Crystal record: La2Au (P-3m1)

La2Au was derived from La2Ir (P-3m1) by replacing Ir by Au.

Method
Structure relaxed by r2SCAN in our DFT code. Relaxed separately: the hybrid HSE06 (our DFT code).

Computing times, on virtual CPUs of a shared AMD EPYC server
Method | k-points | One run
r2SCAN (our DFT code) | 11×11×6 | 33 s on 1 CPU
SCAN (VASP) | 11×11×6 | not given
HSE06 (our DFT code) | 9×9×5 | 33 s on 4 CPUs
One run is the wall time to compute the 3-atom cell from scratch, at fixed geometry with those k-points, plus any analysis of its bands, orbitals and charges, which differs between methods.

A machine-learned potential finds that this structure, once disturbed, distorts and gains at least 81 meV per atom. The plasma energy is the unscreened one, from the bands' slopes on the Fermi surface, which was sampled on a fine grid of its own, and not on the k-mesh. It is not the plasmon's energy, which is shifted by transitions between bands. Among metals that have been measured, Drude fits to optical data mostly come within 10% of such values for simple and noble metals. They are up to about 40% lower for transition metals and their compounds, and lower still for strongly correlated ones. The mean over directions is a root mean square. Spin-orbit coupling can matter with Au: in tests on metals with 5d elements, it lowered the plasma energy by 5% typically and 17% at most. The product ρλ of resistivity and mean free path follows from the Fermi surface alone, which was sampled on a fine grid of its own, and not on the k-mesh. It assumes one mean free path λ for all electrons, and gives neither ρ nor λ by itself. The smaller it is, the less resistivity a thin film's or wire's surfaces add. As a guide to real films it is rough: among metals that have been measured, fits to resistivity against thickness match it for some, and are larger for most, at times tenfold. The mean over directions is a harmonic one. Spin-orbit coupling can matter with Au: in tests on W and Pt, it raised ρλ by 10 to 25%. HSE06 tends to make a metal's bands too wide and its moments too large, so a GGA is often nearer to measurement.

Properties
Formation energy (eV/atom): r2SCAN gives −0.434, HSE06 gives −0.374
Volume per atom (Å³): r2SCAN gives 33.06, HSE06 gives 33.68
Drude plasma energy (mean over directions), in eV: r2SCAN gives 3.52
Resistivity times mean free path, ρλ (mean over directions), in 10⁻¹⁶ Ω m²: r2SCAN gives 17.4

It has no band gap in r2SCAN, and the states at the Fermi level are mainly La d. It has none in HSE06 either. PBEsol in our DFT code disagrees on the volume per atom, giving 30.67 Å³. SCAN in the program VASP disagrees on the formation energy, giving −0.555 eV/atom.

Experiment
A sample of this composition has been made, with a cell that fits Pnma (Ovchinnikov et al., 2021).

Stability
At 0 K, r2SCAN finds no imaginary vibration at the zone centre.

Structure
{"space_group": "P-3m1 (No. 164)", "abc_angstrom": [3.975, 3.975, 7.248], "angles": [90, 90, 120], "sites": [["La", "2d", 0.3333, 0.6667, 0.286], ["Au", "1a", 0, 0, 0]]}